Computed properties of Ti2TaZrN4 (I4/mmm)

Ti2TaZrN4 was derived from Ti2TaNbN4 (I4/mmm; itself made from NbN by substitution) by replacing Nb by Zr.

How was it computed?
PBEsol: plane-wave DFT (our DFT code), gave the structure
HSE06: hybrid DFT (our DFT code), relaxed for itself

Computing times, on virtual CPUs of a shared AMD EPYC server
Method | k-points | One run
PBEsol (our DFT code) | 12×12×12 | 60 s on 1 CPU
r2SCAN (our DFT code) | 12×12×12 | 59 s on 1 CPU
mBEEF (VASP) | 12×12×12 | not given
HSE06 (our DFT code) | 10×10×10 | 43 s on 8 CPUs
HISS+SOC (our DFT code) | 10×10×10 | 4.6 min on 16 CPUs
One run is the wall time to compute the 8-atom cell from scratch, at fixed geometry with those k-points, plus any analysis of its bands, orbitals and charges, which differs between methods.

The resistivity is only the part that phonons cause in a perfect, ordered crystal, by the Boltzmann equation with harmonic phonons and no thermal expansion. In tests, half of 74 compounds measured 1.1 to 2 times r2SCAN's value, or 1.2 to 2.1 times PBEsol's, in part from their defects. A quarter measured more, carbides often several times as much, and a few about a third less than was computed. Spin-orbit coupling is left out, and can matter with Ta: in tests with Ta, W, Re, Ir and Pt, leaving it out put the resistivity 4 to 36% low. With a mean free path under about 3 nm a real metal's resistivity begins to saturate. That is left out, and may be why PBEsol puts titanium's and vanadium's about 25% high. The mean over directions is the inverse of the mean conductivity, and is near a polycrystal's value. HSE06 tends to make a metal's bands too wide and its moments too large, so a GGA is often nearer to measurement.

Where are the atoms?
The crystal is tetragonal (I4/mmm). Its primitive cell in extended XYZ format, in Å:
8
Lattice="-2.1771 2.1771 4.3412 2.1771 -2.1771 4.3412 2.1771 2.1771 -4.3412" pbc="T T T"
N 0 0 6.478
N 0 0 2.204
N 2.177 0 0
N 0 2.177 0
Ti 0 2.177 2.171
Ti 2.177 0 2.171
Zr 0 0 0
Ta 0 0 4.341

What is known of its stability?
At 0 K, PBEsol finds no imaginary vibration in a supercell of 512 atoms.

What does the calculation predict?
Property | Method and value
Formation energy (eV/atom) | PBEsol gives −1.691, HSE06 gives −1.581
Volume per atom (Å³) | PBEsol gives 10.29, HSE06 gives 10.32
Resistivity from phonons at 300 K (mean over directions), in μΩ cm | PBEsol gives 22.7
Bulk modulus (GPa) | PBEsol gives 304

It has no band gap in PBEsol. It has none in HSE06 or HISS+SOC either.